Triclinic Sb4As2S3Se6 from first principles

This crystal was built from Sb2SSe2 (R-3m) by replacing 33.3% of the Sb by As in an ordered pattern.

VASP relaxed the cell in r2SCAN+D3(BJ), with PBE PAW potentials (S, As, Se, Sb), a 450 eV cutoff, Gaussian smearing of 0.02 eV. That geometry also served for the hybrid HSE06+D3(BJ) (VASP). A copy was also relaxed with rev-vdW-DF2 (VASP).

Computing times, on virtual CPUs of a shared AMD EPYC server
Method | k-points | One run
r2SCAN+D3(BJ) (VASP) | 4×4×3 | 4.3 min on 4 CPUs
rev-vdW-DF2 (VASP) | 4×4×3 | 2.4 min on 6 CPUs
HSE06+D3(BJ) (VASP) | 3×3×2 | 6.6 min on 16 CPUs
One run is the wall time to compute the 15-atom cell from scratch, at fixed geometry with those k-points, plus any analysis of its bands, orbitals and charges, which differs between methods.

Spin-orbit coupling is left out of the properties listed below, though the crystal holds Sb. The formation energy's elemental references include the S8 molecule. Optical values are for the mean permittivity over polarisations, from direct transitions, broadened by 0.1 eV or more, and lack excitons, local fields and phonons. They have a k-mesh of their own (6×6×4), which can leave them a few per cent off. For HSE06+D3(BJ) they come from the transitions of r2SCAN+D3(BJ), all moved by the difference between the direct gaps, which can jump by a few tenths of an eV where that gap changes its k-point or its bands. The onset of absorption is not the band gap. In tests on known crystals, it was typically 23% too low in PBEsol and 8% too low in r2SCAN, but 9% too high with the hybrid HSE06.

The crystal is triclinic (P-1). Its primitive cell in fractional coordinates:
a, b, c = 6.767, 6.783, 9.79 Å; α, β, γ = 103.37°, 96.56°, 59.88°
S 0 0 0
S 0.3315 0.3457 0.0013
S 0.6685 0.6543 0.9987
Se 0.9763 0.7996 0.3449
Se 0.352 0.1207 0.3484
Se 0.6683 0.4258 0.3443
Se 0.648 0.8793 0.6516
Se 0.0237 0.2004 0.6551
Se 0.3317 0.5742 0.6557
As 0.3363 0.9304 0.791
As 0.6637 0.0696 0.209
Sb 0.67 0.2758 0.8279
Sb 0.9996 0.6118 0.8248
Sb 0.33 0.7242 0.1721
Sb 0.0004 0.3882 0.1752

Band gap (eV): r2SCAN+D3(BJ) gives 0.33, HSE06+D3(BJ) gives 0.54, rev-vdW-DF2 gives 0.00
Formation energy (eV/atom): r2SCAN+D3(BJ) gives −0.241, rev-vdW-DF2 gives −0.261
Volume per atom (Å³): r2SCAN+D3(BJ) gives 25.21, rev-vdW-DF2 gives 25.06
Onset of strong absorption (10 per μm), in eV: r2SCAN+D3(BJ) gives 1.30, HSE06+D3(BJ) gives 1.45

In r2SCAN+D3(BJ) the gap is direct in this ordered cell; the valence edge is mainly Se p.